Relaxed structures: SrPtO3

In SrPtO3, every Sr atom was replaced by Mg or Ba. Each began in the structure of SrPtO3, and the atoms and the lattice relaxed within its symmetry.

SrPtO3 (Cmcm), relaxed in LDA (VASP):
{"group": "Cmcm", "cell": {"a": 3.183, "b": 10.109, "c": 7.465}, "sites": [["O", "4c", 0, 0.074, 0.25], ["O", "8f", 0, 0.378, 0.0434], ["Pt", "4a", 0, 0, 0], ["Sr", "4c", 0, 0.2469, 0.75]]}

SrPtO3 (Cmcm), relaxed in GAM (VASP):
{"group": "Cmcm", "cell": {"a": 3.261, "b": 10.477, "c": 7.678}, "sites": [["O", "4c", 0, 0.0734, 0.25], ["O", "8f", 0, 0.3789, 0.0436], ["Pt", "4a", 0, 0, 0], ["Sr", "4c", 0, 0.2508, 0.75]]}

SrPtO3 (Cmcm), relaxed in r2SCAN+D3(BJ) (our DFT code):
{"group": "Cmcm", "cell": {"a": 3.196, "b": 10.231, "c": 7.54}, "sites": [["O", "4c", 0, 0.0726, 0.25], ["O", "8f", 0, 0.3781, 0.0437], ["Pt", "4a", 0, 0, 0], ["Sr", "4c", 0, 0.248, 0.75]]}

MgPtO3 (Cmcm), unstable to distortion according to a learned potential, relaxed in PBEsol (our DFT code):
{"group": "Cmcm", "cell": {"a": 3.039, "b": 9.446, "c": 7.042}, "sites": [["Mg", "4c", 0, 0.2591, 0.75], ["O", "4c", 0, 0.0987, 0.25], ["O", "8f", 0, 0.3626, 0.0503], ["Pt", "4a", 0, 0, 0]]}

MgPtO3 (Cmcm), unstable to distortion according to a learned potential, relaxed in GAM (VASP):
{"group": "Cmcm", "cell": {"a": 3.083, "b": 9.644, "c": 7.166}, "sites": [["Mg", "4c", 0, 0.2658, 0.75], ["O", "4c", 0, 0.0976, 0.25], ["O", "8f", 0, 0.3635, 0.0503], ["Pt", "4a", 0, 0, 0]]}

MgPtO3 (Cmcm), unstable to distortion according to a learned potential, relaxed in r2SCAN+D3(BJ) (our DFT code):
{"group": "Cmcm", "cell": {"a": 3.014, "b": 9.462, "c": 7.025}, "sites": [["Mg", "4c", 0, 0.2581, 0.75], ["O", "4c", 0, 0.0996, 0.25], ["O", "8f", 0, 0.3619, 0.0531], ["Pt", "4a", 0, 0, 0]]}

MgPtO3 (Cmcm), unstable to distortion according to a learned potential, relaxed in HSE06 (our DFT code):
{"group": "Cmcm", "cell": {"a": 3.01, "b": 9.51, "c": 7.027}, "sites": [["Mg", "4c", 0, 0.261, 0.75], ["O", "4c", 0, 0.0971, 0.25], ["O", "8f", 0, 0.3645, 0.0525], ["Pt", "4a", 0, 0, 0]]}

BaPtO3 (Cmcm), relaxed in LDA (VASP):
{"group": "Cmcm", "cell": {"a": 3.24, "b": 10.621, "c": 7.637}, "sites": [["Ba", "4c", 0, 0.2467, 0.75], ["O", "4c", 0, 0.065, 0.25], ["O", "8f", 0, 0.3859, 0.0412], ["Pt", "4a", 0, 0, 0]]}

BaPtO3 (Cmcm), relaxed in GAM (VASP):
{"group": "Cmcm", "cell": {"a": 3.332, "b": 11.001, "c": 7.892}, "sites": [["Ba", "4c", 0, 0.2505, 0.75], ["O", "4c", 0, 0.0649, 0.25], ["O", "8f", 0, 0.3862, 0.0405], ["Pt", "4a", 0, 0, 0]]}

BaPtO3 (Cmcm), relaxed in r2SCAN+D3(BJ) (our DFT code):
{"group": "Cmcm", "cell": {"a": 3.26, "b": 10.785, "c": 7.735}, "sites": [["Ba", "4c", 0, 0.2479, 0.75], ["O", "4c", 0, 0.063, 0.25], ["O", "8f", 0, 0.3863, 0.0406], ["Pt", "4a", 0, 0, 0]]}

BaPtO3 (Cmcm), held on the lattice of SrPtO3, relaxed in r2SCAN (our DFT code):
{"group": "Cmcm", "cell": {"a": 3.205, "b": 10.281, "c": 7.559}, "sites": [["Ba", "4c", 0, 0.2459, 0.75], ["O", "4c", 0, 0.062, 0.25], ["O", "8f", 0, 0.383, 0.0415], ["Pt", "4a", 0, 0, 0]]}

BaPtO3 (Cmcm), held on the lattice of SrPtO3, relaxed in GAM (VASP):
{"group": "Cmcm", "cell": {"a": 3.261, "b": 10.477, "c": 7.678}, "sites": [["Ba", "4c", 0, 0.2472, 0.75], ["O", "4c", 0, 0.064, 0.25], ["O", "8f", 0, 0.3833, 0.0416], ["Pt", "4a", 0, 0, 0]]}

BaPtO3 (Cmcm), held on the lattice of SrPtO3, relaxed in r2SCAN+D3(BJ) (our DFT code):
{"group": "Cmcm", "cell": {"a": 3.196, "b": 10.231, "c": 7.54}, "sites": [["Ba", "4c", 0, 0.2458, 0.75], ["O", "4c", 0, 0.0619, 0.25], ["O", "8f", 0, 0.3826, 0.0417], ["Pt", "4a", 0, 0, 0]]}
